Relaxed structures: CaTiO3

In CaTiO3, one Ti atom in 8 was replaced by Ag or Pb. All runs used one cell of 40 atoms, in which the atoms and the lattice relaxed.

Ag substituting for Ti in CaTiO3 (Pnma), 1 in 8, spin-polarized, relaxed in r2SCAN:
{"group": "P-1", "cell": {"a": 7.685, "b": 7.699, "c": 9.323, "alpha": 113.68, "beta": 113.84, "gamma": 91.11}, "sites": [["Ag", "1a", 0, 0, 0], ["Ca", "2i", 0.1436, 0.5973, 0.7465], ["Ca", "2i", 0.1559, 0.1123, 0.7515], ["Ca", "2i", 0.3479, 0.3975, 0.2522], ["Ca", "2i", 0.3566, 0.9018, 0.2483], ["O", "2i", 0.0195, 0.2323, 0.5418], ["O", "2i", 0.0226, 0.7145, 0.9514], ["O", "2i", 0.0941, 0.0662, 0.2538], ["O", "2i", 0.1751, 0.657, 0.2518], ["O", "2i", 0.1905, 0.4781, 0.4595], ["O", "2i", 0.2316, 0.4378, 0.9612], ["O", "2i", 0.2859, 0.0724, 0.0503], ["O", "2i", 0.3103, 0.0208, 0.5413], ["O", "2i", 0.3237, 0.8479, 0.7493], ["O", "2i", 0.4029, 0.4215, 0.7488], ["O", "2i", 0.4773, 0.7677, 0.039], ["O", "2i", 0.4787, 0.2705, 0.4598], ["Ti", "1c", 0, 0.5, 0], ["Ti", "1d", 0.5, 0, 0], ["Ti", "1e", 0.5, 0.5, 0], ["Ti", "2i", 0.2439, 0.7551, 0.4986], ["Ti", "2i", 0.2566, 0.2558, 0.501]]}

Ag substituting for Ti in CaTiO3 (Pnma), 1 in 8, spin-polarized, relaxed in PBEsol:
{"group": "P-1", "cell": {"a": 7.652, "b": 7.667, "c": 9.285, "alpha": 113.65, "beta": 113.79, "gamma": 91.22}, "sites": [["Ag", "1a", 0, 0, 0], ["Ca", "2i", 0.1443, 0.5956, 0.7464], ["Ca", "2i", 0.1572, 0.1117, 0.7512], ["Ca", "2i", 0.3474, 0.3982, 0.2527], ["Ca", "2i", 0.3565, 0.9025, 0.2484], ["O", "2i", 0.0211, 0.2322, 0.5427], ["O", "2i", 0.0227, 0.7144, 0.9503], ["O", "2i", 0.0943, 0.0646, 0.2544], ["O", "2i", 0.1762, 0.6573, 0.2518], ["O", "2i", 0.1893, 0.4782, 0.4588], ["O", "2i", 0.2308, 0.437, 0.9598], ["O", "2i", 0.2865, 0.0736, 0.0518], ["O", "2i", 0.3114, 0.0217, 0.5423], ["O", "2i", 0.3224, 0.8473, 0.7494], ["O", "2i", 0.4038, 0.4228, 0.7489], ["O", "2i", 0.4778, 0.7683, 0.0401], ["O", "2i", 0.4795, 0.271, 0.4591], ["Ti", "1c", 0, 0.5, 0], ["Ti", "1d", 0.5, 0, 0], ["Ti", "1e", 0.5, 0.5, 0], ["Ti", "2i", 0.246, 0.7532, 0.4989], ["Ti", "2i", 0.2546, 0.2538, 0.5008]]}

Ag substituting for Ti in CaTiO3 (Pnma), 1 in 8, spin-polarized, relaxed in r2SCAN+rVV10:
{"group": "P-1", "cell": {"a": 7.662, "b": 7.678, "c": 9.3, "alpha": 113.68, "beta": 113.84, "gamma": 91.1}, "sites": [["Ag", "1a", 0, 0, 0], ["Ca", "2i", 0.1435, 0.5971, 0.7464], ["Ca", "2i", 0.1556, 0.1119, 0.7513], ["Ca", "2i", 0.3479, 0.3973, 0.2524], ["Ca", "2i", 0.3565, 0.9017, 0.2482], ["O", "2i", 0.0202, 0.2318, 0.5417], ["O", "2i", 0.023, 0.7148, 0.9514], ["O", "2i", 0.0939, 0.0667, 0.2536], ["O", "2i", 0.175, 0.6574, 0.2518], ["O", "2i", 0.1902, 0.4787, 0.4595], ["O", "2i", 0.2314, 0.4373, 0.9608], ["O", "2i", 0.2859, 0.0728, 0.0504], ["O", "2i", 0.3109, 0.0214, 0.5415], ["O", "2i", 0.3234, 0.8476, 0.7493], ["O", "2i", 0.4035, 0.4219, 0.7488], ["O", "2i", 0.477, 0.7678, 0.0392], ["O", "2i", 0.4793, 0.2706, 0.4595], ["Ti", "1c", 0, 0.5, 0], ["Ti", "1d", 0.5, 0, 0], ["Ti", "1e", 0.5, 0.5, 0], ["Ti", "2i", 0.2457, 0.7536, 0.4989], ["Ti", "2i", 0.2554, 0.2542, 0.5014]]}

Pb substituting for Ti in CaTiO3 (Pnma), 1 in 8, relaxed in r2SCAN:
40
Lattice="-5.5335 0.0051 -5.4103 5.5268 -0.0079 -5.4034 0.0057 -7.6872 -5.4089" pbc="T T T"
O -1.207 -7.204 -14.542
Ca 0.261 -5.708 -13.479
O -0.097 -5.759 -11.19
Ti 0.005 -3.823 -10.868
Pb 5.528 -7.693 -10.807
Ca 2.963 -5.75 -10.755
Ca -2.457 -5.719 -10.756
Ti 0.014 -7.67 -10.729
O 0.186 -2.034 -10.226
O 1.605 -7.39 -9.742
O -3.778 -7.281 -9.7
O -3.965 -4.131 -9.691
O 1.617 -4.197 -9.65
O -1.114 -7.404 -9.238
O -1.199 -4.191 -9.232
O 4.378 -4.126 -9.25
O -2.606 -1.9 -8.567
O 2.86 -1.923 -8.535
Ca 0.261 -5.772 -8.247
Ti -2.679 -3.881 -8.09
Ti 2.677 -3.882 -8.085
Ti 2.685 -0.058 -8.078
Ti -2.737 -0.046 -8.067
Ca -0.264 -1.951 -7.936
O -2.879 -5.733 -7.68
O 2.606 -5.746 -7.652
O 1.111 -0.272 -7.052
O -4.389 -3.528 -6.959
O 1.196 -3.49 -6.971
O -1.631 -3.481 -6.564
O 3.955 -3.536 -6.52
O 3.777 -0.392 -6.539
O -1.653 -0.294 -6.534
O -0.195 -5.638 -5.977
Ca -2.962 -1.952 -5.429
Ca 2.466 -1.977 -5.437
Ti 0.006 -3.867 -5.335
O 0.081 -1.911 -5.055
Ca -0.298 -1.98 -2.728
O 1.146 -0.41 -1.728

Pb substituting for Ti in CaTiO3 (Pnma), 1 in 8, relaxed in PBEsol:
40
Lattice="-5.5208 0.005 -5.386 5.5133 -0.0092 -5.3784 0.0062 -7.6533 -5.3851" pbc="T T T"
O -1.2 -7.152 -14.467
Ca 0.273 -5.677 -13.416
O -0.099 -5.736 -11.145
Pb 5.515 -7.659 -10.758
Ti 0.006 -3.806 -10.816
Ti 0.012 -7.638 -10.686
Ca -2.441 -5.689 -10.709
Ca 2.961 -5.723 -10.705
O 0.198 -2.031 -10.157
O 1.607 -7.353 -9.697
O -3.755 -7.238 -9.662
O 1.614 -4.189 -9.611
O -3.951 -4.121 -9.649
O -1.109 -7.369 -9.19
O -1.192 -4.181 -9.193
O 4.369 -4.116 -9.202
O -2.591 -1.896 -8.537
O 2.856 -1.922 -8.504
Ca 0.269 -5.745 -8.221
Ti -2.675 -3.856 -8.058
Ti 2.673 -3.858 -8.048
Ti 2.681 -0.05 -8.04
Ti -2.734 -0.038 -8.033
Ca -0.272 -1.94 -7.889
O -2.875 -5.713 -7.639
O 2.592 -5.728 -7.609
O 1.104 -0.276 -7.019
O -4.381 -3.508 -6.936
O 1.188 -3.469 -6.939
O -1.63 -3.458 -6.529
O 3.94 -3.519 -6.489
O 3.759 -0.41 -6.505
O -1.647 -0.299 -6.498
O -0.209 -5.61 -5.974
Ca 2.448 -1.97 -5.412
Ca -2.962 -1.941 -5.409
Ti 0.003 -3.851 -5.313
O 0.083 -1.906 -5.026
Ca -0.311 -1.972 -2.717
O 1.144 -0.433 -1.727

Pb substituting for Ti in CaTiO3 (Pnma), 1 in 8, relaxed in r2SCAN+rVV10:
40
Lattice="-5.5146 0.0036 -5.3928 5.5086 -0.0074 -5.3866 0.0047 -7.6644 -5.3923" pbc="T T T"
O -1.194 -7.189 -14.489
Ca 0.262 -5.687 -13.437
O -0.093 -5.745 -11.153
Pb 5.509 -7.669 -10.774
Ti 0.008 -3.813 -10.82
Ti 0.01 -7.65 -10.708
Ca -2.45 -5.698 -10.723
Ca 2.95 -5.732 -10.725
O 0.186 -2.028 -10.191
O 1.607 -7.372 -9.706
O -3.763 -7.262 -9.673
O -3.949 -4.124 -9.66
O 1.609 -4.188 -9.625
O -1.111 -7.385 -9.199
O -1.191 -4.178 -9.207
O 4.36 -4.122 -9.218
O -2.597 -1.903 -8.539
O 2.847 -1.925 -8.508
Ca 0.258 -5.75 -8.223
Ti -2.682 -3.853 -8.07
Ti 2.678 -3.857 -8.062
Ti 2.688 -0.04 -8.054
Ti -2.734 -0.029 -8.046
Ca -0.265 -1.937 -7.913
O -2.864 -5.724 -7.657
O 2.593 -5.738 -7.626
O 1.107 -0.271 -7.023
O -4.372 -3.52 -6.943
O 1.185 -3.483 -6.949
O -1.626 -3.472 -6.538
O 3.937 -3.53 -6.502
O 3.764 -0.4 -6.514
O -1.642 -0.292 -6.505
O -0.198 -5.626 -5.964
Ca 2.455 -1.97 -5.42
Ca -2.953 -1.939 -5.415
Ti 0 -3.854 -5.33
O 0.077 -1.909 -5.035
Ca -0.295 -1.974 -2.719
O 1.146 -0.422 -1.719
